Crystal record: MoWVReTe8 (Cm)

This crystal was built from Mo2VReTe8 (Imm2; itself made from MoTe2 by substitution) by replacing 50% of the Mo by W in an ordered pattern.

How was it computed?
Structure relaxed by r2SCAN+rVV10 in the program VASP. Also run on that structure: the hybrid HSE06 (VASP). Relaxed separately: rev-vdW-DF2 (VASP).

Computing times, on virtual CPUs of a shared Intel Xeon server
Method | k-points | One run
r2SCAN+rVV10 (VASP) | 7×7×7 | 21 min on 16 CPUs
rev-vdW-DF2 (VASP) | 7×7×7 | 3.2 min on 16 CPUs
OFR2 (VASP) | 7×7×7 | 6.8 min on 12 CPUs
HSE06 (VASP) | 4×4×4 | 46 min on 16 CPUs
One run is the wall time to compute the 12-atom cell from scratch, at fixed geometry with those k-points, plus any analysis of its bands, orbitals and charges, which differs between methods.

Spin-orbit coupling is left out of the properties listed below, though the crystal holds Re, Te and W.

Where are the atoms?
Monoclinic, Cm (No. 8), with a = 28.941 Å, b = 3.534 Å, c = 6.136 Å, β = 102.2°
V 2a (0, 0, 0.669)
W 2a (0.7499, 0, 0.084)
Mo 2a (0.2501, 0, 0.582)
Te 2a (0.1864, 0, 0.852), 2a (0.4379, 0, 0.770), 2a (0.5622, 0, 0.894), 2a (0.3136, 0, 0.980), 2a (0.6862, 0, 0.353), 2a (0.9388, 0, 0.275), 2a (0.0612, 0, 0.398), 2a (0.8138, 0, 0.480)
Re 2a (1/2, 0, 0.163)

V has 6 Te at 2.67 to 2.69 Å; Re has 6 Te at 2.69 Å.

What does the calculation predict?
Property | Method and value
Band gap (eV) | r2SCAN+rVV10 gives 0.53, HSE06 gives 0.91, rev-vdW-DF2 gives 0.49
Formation energy (eV/atom) | r2SCAN+rVV10 gives −0.201, rev-vdW-DF2 gives −0.157
Volume per atom (Å³) | r2SCAN+rVV10 gives 25.56, rev-vdW-DF2 gives 25.15
Harmonic-mean electron mass (m_e) | r2SCAN+rVV10 gives 1.040, rev-vdW-DF2 gives 0.896
Harmonic-mean hole mass (m_e) | r2SCAN+rVV10 gives 1.72, rev-vdW-DF2 gives 1.92

In r2SCAN+rVV10 the gap is indirect; the conduction edge is mainly Re d and V d.